Hexagonal TbSnAs from first principles

TbSnAs was derived from TbInAs (P-6m2; itself made from TbSi2 by substitution) by replacing In by Sn.

How was it computed?
We optimised the atoms and lattice with plane-wave PBEsol in VASP, keeping the symmetry. For comparison we relaxed it with the machine-learned potential MACE-MPA-0.

Computing times, on virtual CPUs of a shared Intel Xeon server
Method | k-points | One run
PBEsol (VASP) | 9×9×9 | 7.1 min on 2 CPUs
MACE-MPA-0 | n/a | under 1 s on 1 CPU
One run is the wall time to compute the 3-atom cell from scratch, at fixed geometry with those k-points, plus any analysis of its bands, orbitals and charges, which differs between methods.

A machine-learned potential finds that this structure, once disturbed, distorts and gains at least 240 meV per atom. PBEsol: Without U the 4f levels lie too near the Fermi level. The Fermi velocity is from interpolated bands, which at times puts it 10 to 20% too low. The density of states is a broadened average over interpolated bands, and can be 20% or more from the value at the Fermi level itself. The spins were started parallel, and another order may lie lower.

What does the calculation predict?
Property | Method and value
Formation energy (eV/atom) | PBEsol gives −0.556, MACE-MPA-0 gives −0.509
Spin moment per atom (μB) | PBEsol gives 1.91
Volume per atom (Å³) | PBEsol gives 24.42, MACE-MPA-0 gives 24.74
Density of states at E_F (states/eV per atom) | PBEsol gives 3.00
Mean Fermi velocity (10⁵ m/s) | PBEsol gives 1.1

It has no band gap in PBEsol, and the states at the Fermi level are mainly Tb f. All-electron PBEsol in the program FLEUR disagrees on the density of states at E_F, giving 5.00 states/eV per atom.

What is known of its stability?
At 0 K, MACE-MPA-0 finds it unstable against strain.

Where are the atoms?
{"space_group": "P-6m2 (No. 187)", "abc_angstrom": [4.745, 4.745, 3.757], "angles": [90, 90, 120], "sites": [["As", "1b", 0, 0, 0.5], ["Sn", "1d", 0.3333, 0.6667, 0.5], ["Tb", "1e", 0.6667, 0.3333, 0]]}